Crystal record: ZrWS8 (P422)

ZrWS8 was derived from ZrWTe8 (P422; itself made from TaTe4 by substitution) by replacing Te by S.

Method
PBE: plane-wave DFT (VASP), gave the structure
PET-OMat-S: machine-learned potential, relaxed for itself

Computing times, on virtual CPUs of a shared server
Method | k-points | One run
PBE (VASP) | 6×6×6 | 3.3 min on 2 CPUs
PET-OMat-S | n/a | under 1 s on 1 CPU
One run is the wall time to compute the 10-atom cell from scratch, at fixed geometry with those k-points, plus any analysis of its bands, orbitals and charges, which differs between methods.

The density of states is a broadened average over interpolated bands, and can be 20% or more from the value at the Fermi level itself. The formation energy's elemental references include the S8 molecule.

Structure
The crystal is tetragonal (P422). Its primitive cell in extended XYZ format, in Å:
10
Lattice="5.5449 0 0 0 5.5449 0 0 0 6.29" pbc="T T T"
Zr 0 0 0
S 1.936 0.694 4.617
S 3.608 4.85 4.617
S 0.694 1.936 1.673
S 3.608 0.694 1.673
S 1.936 4.85 1.673
S 4.85 3.608 1.673
S 4.85 1.936 4.617
S 0.694 3.608 4.617
W 0 0 3.145

Stability
At 0 K, PET-OMat-S finds no imaginary vibration in a supercell of 80 atoms.

Properties
Method | Formation energy (eV/atom) | Volume per atom (Å³) | Bulk modulus (GPa) | Density of states at E_F (states/eV per atom)
PBE | −0.510 | 19.34 | n/a | 0.28
PET-OMat-S | −0.529 | 19.03 | 63 | n/a

It has no band gap in PBE, and the states at the Fermi level are mainly W d and S p.